Orthorhombic Pt3Zn3GaSn from first principles

The starting structure is that of Cu3Sn (P6_3/mmc), with Cu replaced by equal parts of Pt and Zn and half of the Sn replaced by Ga in one ordered arrangement.

Method
PBE: plane-wave DFT (VASP), gave the structure
PET-OMAD-S: machine-learned potential, relaxed for itself

Computing times, on virtual CPUs of a shared server
Method | k-points | One run
PBE (VASP) | 8×6×6 | 2.9 min on 1 CPU
r2SCAN+rVV10 (VASP) | 8×6×6 | 7.5 min on 4 CPUs
PET-OMAD-S | n/a | under 1 s on 1 CPU
One run is the wall time to compute the 8-atom cell from scratch, at fixed geometry with those k-points, plus any analysis of its bands, orbitals and charges, which differs between methods.

A machine-learned potential finds that this structure, once disturbed, distorts and gains at least 57 meV per atom. The density of states is a broadened average over interpolated bands, and can be 20% or more from the value at the Fermi level itself.

Properties
Method | Formation energy (eV/atom) | Volume per atom (Å³) | Density of states at E_F (states/eV per atom)
PBE | −0.329 | 16.23 | 0.31
PET-OMAD-S | −0.353 | 15.33 | n/a

It has no band gap in PBE.

Stability
At 0 K, PET-OMAD-S finds almost no stiffness against one strain.

Structure
The crystal is orthorhombic (Amm2). Its primitive cell in POSCAR format:
Pt3Zn3GaSn
1.0
4.2826 0 0
0 3.6359 4.1682
0 -3.6359 4.1682
Zn Ga Sn Pt
3 1 1 3
Direct
0.5 0.1345 0.6485
0 0.9104 0.9104
0.5 0.6485 0.1345
0.5 0.6539 0.6539
0 0.3187 0.3187
0 0.4052 0.8007
0.5 0.1282 0.1282
0 0.8007 0.4052